Computed properties of Cd2Pb3Sn3S8 (Pmm2)

This crystal was derived from Pb5Sn3S8 (Pmm2; itself made from PbS by substitution) by replacing 40% of the Pb by Cd in an ordered pattern.

How was it computed?
Structure relaxed by r2SCAN in the program VASP. Also run on that structure: the hybrid HSE06 (VASP). Relaxed separately: PBEsol (GPAW).

Computing times, on virtual CPUs of a shared AMD EPYC server
Method | k-points | One run
r2SCAN (VASP) | 7×2×3 | not given
r2SCAN (GPAW) | 7×2×3 | 16 min on 8 CPUs
PBEsol (GPAW) | 7×2×3 | 7.6 min on 6 CPUs
SCAN+rVV10 (VASP) | 7×2×3 | not given
revM06 (VASP) | 4×1×2 | not given
HSE06 (VASP) | 4×1×2 | not given
One run is the wall time to compute the 16-atom cell from scratch, at fixed geometry with those k-points, plus any analysis of its bands, orbitals and charges, which differs between methods.

Spin-orbit coupling is left out of the properties listed below, though the crystal holds Pb. The formation energy's elemental references include the S8 molecule.

Where are the atoms?
Orthorhombic, Pmm2 (No. 25), with a = 4.086 Å, b = 11.613 Å, c = 8.226 Å
S 2g (0, 0.2582, 0.490), 1d (1/2, 1/2, 0.247), 2g (0, 0.2455, 0.006), 1c (1/2, 0, 0.772), 1d (1/2, 1/2, 0.719), 1c (1/2, 0, 0.233)
Sn 2h (1/2, 0.2486, 0.250), 1b (0, 1/2, 0.016)
Cd 1a (0, 0, 0.002), 1b (0, 1/2, 0.512)
Pb 2h (1/2, 0.2528, 0.752), 1a (0, 0, 0.502)

What is known of its stability?
At 0 K, the machine-learned potential PET-OMat-S finds it unstable, with imaginary vibration at the zone centre (down to 47i cm⁻¹). Its r2SCAN energy of mixing from Pb5Sn3S8 and Cd5Sn3S8 in the Pmm2 structure is +18 meV/atom.

What does the calculation predict?
Property | Method and value
Band gap (eV) | r2SCAN gives 0.00, HSE06 gives 0.17, PBEsol gives 0.00
Formation energy (eV/atom) | r2SCAN gives −0.552, PBEsol gives −0.494
Volume per atom (Å³) | r2SCAN gives 24.40, PBEsol gives 23.34

It has no band gap in r2SCAN. revM06 typically makes a semiconductor's gap 1.3 eV too wide. The hybrid revM06 in the program VASP disagrees on the band gap, giving 1.39 eV.